Relaxed structures: Cs3Sb2I9

Biaxial strain was applied to Cs3Sb2I9 in the (0001) plane. Positive strain is tensile. The atoms and the rest of the lattice relaxed, so that the only stress is the imposed one.

Cs3Sb2I9 (P-3m1), relaxed in PBE (VASP):
{"group": "P-3m1", "cell": {"a": 8.664, "c": 10.643}, "sites": [["Cs", "1a", 0, 0, 0], ["Cs", "2d", "1/3", "2/3", 0.3258], ["I", "3e", 0, 0.5, 0], ["I", "6i", 0.1702, 0.3404, 0.6664], ["Sb", "2d", "1/3", "2/3", 0.8152]]}

Cs3Sb2I9 (P-3m1), +0.8% biaxial strain in the (0001) plane, relaxed in PBE (VASP):
{"group": "P-3m1", "cell": {"a": 8.733, "c": 10.583}, "sites": [["Cs", "1a", 0, 0, 0], ["Cs", "2d", "1/3", "2/3", 0.3257], ["I", "3e", 0, 0.5, 0], ["I", "6i", 0.1714, 0.3428, 0.666], ["Sb", "2d", "1/3", "2/3", 0.8156]]}

Cs3Sb2I9 (P-3m1), +1.6% biaxial strain in the (0001) plane, relaxed in PBE (VASP):
{"group": "P-3m1", "cell": {"a": 8.802, "c": 10.52}, "sites": [["Cs", "1a", 0, 0, 0], ["Cs", "2d", "1/3", "2/3", 0.3256], ["I", "3e", 0, 0.5, 0], ["I", "6i", 0.1727, 0.3453, 0.6655], ["Sb", "2d", "1/3", "2/3", 0.8159]]}

Cs3Sb2I9 (P-3m1), +2.4% biaxial strain in the (0001) plane, relaxed in PBE (VASP):
{"group": "P-3m1", "cell": {"a": 8.872, "c": 10.459}, "sites": [["Cs", "1a", 0, 0, 0], ["Cs", "2d", "1/3", "2/3", 0.3254], ["I", "3e", 0, 0.5, 0], ["I", "6i", 0.1739, 0.3478, 0.6649], ["Sb", "2d", "1/3", "2/3", 0.8163]]}

Cs3Sb2I9 (P-3m1), +2.4% biaxial strain in the (0001) plane, other dimensions held, relaxed in PBE (VASP):
{"group": "P-3m1", "cell": {"a": 8.872, "c": 10.643}, "sites": [["Cs", "1a", 0, 0, 0], ["Cs", "2d", "1/3", "2/3", 0.3228], ["I", "3e", 0, 0.5, 0], ["I", "6i", 0.1741, 0.3483, 0.6681], ["Sb", "2d", "1/3", "2/3", 0.8176]]}
